Relaxed structures: BTaO4

In BTaO4, every Ta atom was replaced by V or Nb. Each began in the structure of BTaO4, and the atoms and the lattice relaxed within its symmetry.

BTaO4 (I41/amd), relaxed in r2SCAN:
{"group": "I4_1/amd", "origin": 2, "cell": {"a": 6.223, "c": 5.482}, "sites": [["B", "4a", 0, 0.25, 0.875], ["O", "16h", 0, 0.0715, 0.6997], ["Ta", "4b", 0, 0.25, 0.375]]}

BVO4 (I41/amd), relaxed in PBEsol:
{"group": "I4_1/amd", "origin": 2, "cell": {"a": 5.959, "c": 5.333}, "sites": [["B", "4a", 0, 0.25, 0.875], ["O", "16h", 0, 0.0691, 0.6916], ["V", "4b", 0, 0.25, 0.375]]}

BNbO4 (I41/amd), relaxed in r2SCAN:
{"group": "I4_1/amd", "origin": 2, "cell": {"a": 6.238, "c": 5.474}, "sites": [["B", "4a", 0, 0.25, 0.875], ["Nb", "4b", 0, 0.25, 0.375], ["O", "16h", 0, 0.0719, 0.7]]}

BVO4 (I41/amd), held on the lattice of BTaO4, relaxed in r2SCAN:
{"group": "I4_1/amd", "origin": 2, "cell": {"a": 6.223, "c": 5.482}, "sites": [["B", "4a", 0, 0.25, 0.875], ["O", "16h", 0, 0.0746, 0.6891], ["V", "4b", 0, 0.25, 0.375]]}

BVO4 (I41/amd), held on the lattice of BTaO4, relaxed in PBEsol:
{"group": "I4_1/amd", "origin": 2, "cell": {"a": 6.219, "c": 5.48}, "sites": [["B", "4a", 0, 0.25, 0.875], ["O", "16h", 0, 0.0744, 0.6884], ["V", "4b", 0, 0.25, 0.375]]}
